Relaxed structures: HfTe2

Hydrostatic pressure was applied to HfTe2. The atoms and the lattice relaxed at each pressure.

HfTe2 (P63mc), relaxed in rev-vdW-DF2 (CP2K):
{"group": "P6_3mc", "cell": {"a": 3.973, "c": 13.761}, "sites": [["Hf", "2b", "1/3", "2/3", 0.9999], ["Te", "2a", 0, 0, 0.129], ["Te", "2b", "1/3", "2/3", 0.3716]]}

HfTe2 (P63mc), at 1.5 GPa, relaxed in r2SCAN+D3(BJ) (our DFT code):
{"group": "P6_3mc", "cell": {"a": 3.929, "c": 13.368}, "sites": [["Hf", "2b", "1/3", "2/3", 0.9999], ["Te", "2a", 0, 0, 0.1314], ["Te", "2b", "1/3", "2/3", 0.3692]]}

HfTe2 (P63mc), at 1.5 GPa, relaxed in rVV10 (our DFT code):
{"group": "P6_3mc", "cell": {"a": 3.961, "c": 13.409}, "sites": [["Hf", "2b", "1/3", "2/3", 0.9998], ["Te", "2a", 0, 0, 0.1337], ["Te", "2b", "1/3", "2/3", 0.367]]}

HfTe2 (P63mc), at 1.5 GPa, relaxed in HSE06+D3(BJ) (our DFT code):
{"group": "P6_3mc", "cell": {"a": 3.844, "c": 12.946}, "sites": [["Hf", "2b", "1/3", "2/3", 0.9997], ["Te", "2a", 0, 0, 0.1374], ["Te", "2b", "1/3", "2/3", 0.3633]]}

HfTe2 (P63mc), at 3 GPa, relaxed in r2SCAN+D3(BJ) (our DFT code):
{"group": "P6_3mc", "cell": {"a": 3.889, "c": 13.117}, "sites": [["Hf", "2b", "1/3", "2/3", 0.9998], ["Te", "2a", 0, 0, 0.1345], ["Te", "2b", "1/3", "2/3", 0.3662]]}

HfTe2 (P63mc), at 3 GPa, relaxed in rVV10 (our DFT code):
{"group": "P6_3mc", "cell": {"a": 3.914, "c": 13.24}, "sites": [["Hf", "2b", "1/3", "2/3", 0.9998], ["Te", "2a", 0, 0, 0.1363], ["Te", "2b", "1/3", "2/3", 0.3645]]}

HfTe2 (P63mc), at 3 GPa, relaxed in HSE06+D3(BJ) (our DFT code):
{"group": "P6_3mc", "cell": {"a": 3.8, "c": 12.796}, "sites": [["Hf", "2b", "1/3", "2/3", 0.9997], ["Te", "2a", 0, 0, 0.1398], ["Te", "2b", "1/3", "2/3", 0.361]]}

HfTe2 (P63mc), at 4.5 GPa, relaxed in r2SCAN+D3(BJ) (our DFT code):
{"group": "P6_3mc", "cell": {"a": 3.848, "c": 12.97}, "sites": [["Hf", "2b", "1/3", "2/3", 0.9997], ["Te", "2a", 0, 0, 0.1368], ["Te", "2b", "1/3", "2/3", 0.364]]}

HfTe2 (P63mc), at 4.5 GPa, relaxed in rVV10 (our DFT code):
{"group": "P6_3mc", "cell": {"a": 3.873, "c": 13.119}, "sites": [["Hf", "2b", "1/3", "2/3", 0.9997], ["Te", "2a", 0, 0, 0.1382], ["Te", "2b", "1/3", "2/3", 0.3626]]}

HfTe2 (P63mc), at 4.5 GPa, relaxed in HSE06+D3(BJ) (our DFT code):
{"group": "P6_3mc", "cell": {"a": 3.753, "c": 12.728}, "sites": [["Hf", "2b", "1/3", "2/3", 0.9997], ["Te", "2a", 0, 0, 0.1417], ["Te", "2b", "1/3", "2/3", 0.3591]]}

HfTe2 (P63mc), at 6 GPa, relaxed in r2SCAN+D3(BJ) (our DFT code):
{"group": "P6_3mc", "cell": {"a": 3.81, "c": 12.867}, "sites": [["Hf", "2b", "1/3", "2/3", 0.9997], ["Te", "2a", 0, 0, 0.1386], ["Te", "2b", "1/3", "2/3", 0.3622]]}

HfTe2 (P63mc), at 6 GPa, relaxed in rVV10 (our DFT code):
{"group": "P6_3mc", "cell": {"a": 3.835, "c": 13.029}, "sites": [["Hf", "2b", "1/3", "2/3", 0.9997], ["Te", "2a", 0, 0, 0.1398], ["Te", "2b", "1/3", "2/3", 0.3611]]}

HfTe2 (P63mc), at 6 GPa, relaxed in HSE06+D3(BJ) (our DFT code):
{"group": "P6_3mc", "cell": {"a": 3.715, "c": 12.666}, "sites": [["Hf", "2b", "1/3", "2/3", 0.9996], ["Te", "2a", 0, 0, 0.1431], ["Te", "2b", "1/3", "2/3", 0.3577]]}

HfTe2 (P63mc), at 6 GPa, relaxed in rev-vdW-DF2 (CP2K):
{"group": "P6_3mc", "cell": {"a": 3.827, "c": 12.948}, "sites": [["Hf", "2b", "1/3", "2/3", 0.9997], ["Te", "2a", 0, 0, 0.1388], ["Te", "2b", "1/3", "2/3", 0.362]]}
